Relaxed structures: Li3Bi

In Li3Bi, every Li atom was replaced by Na or Au. Each began in the structure of Li3Bi, and the atoms and the lattice relaxed within its symmetry.

Li3Bi (Fm-3m), relaxed in PBEsol+SOC (our DFT code):
{"group": "Fm-3m", "cell": {"a": 6.655}, "sites": [["Bi", "4a", 0, 0, 0], ["Li", "4b", 0, 0, 0.5], ["Li", "8c", 0.25, 0.25, 0.25]]}

Na3Bi (Fm-3m), relaxed in PBEsol+SOC (our DFT code):
{"group": "Fm-3m", "cell": {"a": 7.624}, "sites": [["Bi", "4a", 0, 0, 0], ["Na", "4b", 0, 0, 0.5], ["Na", "8c", 0.25, 0.25, 0.25]]}

Au3Bi (Fm-3m), unstable to distortion according to a learned potential, relaxed in PBEsol (VASP):
{"group": "Fm-3m", "cell": {"a": 6.833}, "sites": [["Au", "4b", 0, 0, 0.5], ["Au", "8c", 0.25, 0.25, 0.25], ["Bi", "4a", 0, 0, 0]]}

Au3Bi (Fm-3m), unstable to distortion according to a learned potential, relaxed in PBEsol+SOC (our DFT code):
{"group": "Fm-3m", "cell": {"a": 6.829}, "sites": [["Au", "4b", 0, 0, 0.5], ["Au", "8c", 0.25, 0.25, 0.25], ["Bi", "4a", 0, 0, 0]]}

Au3Bi (Fm-3m), unstable to distortion according to a learned potential, relaxed in r2SCAN (our DFT code):
{"group": "Fm-3m", "cell": {"a": 6.912}, "sites": [["Au", "4b", 0, 0, 0.5], ["Au", "8c", 0.25, 0.25, 0.25], ["Bi", "4a", 0, 0, 0]]}
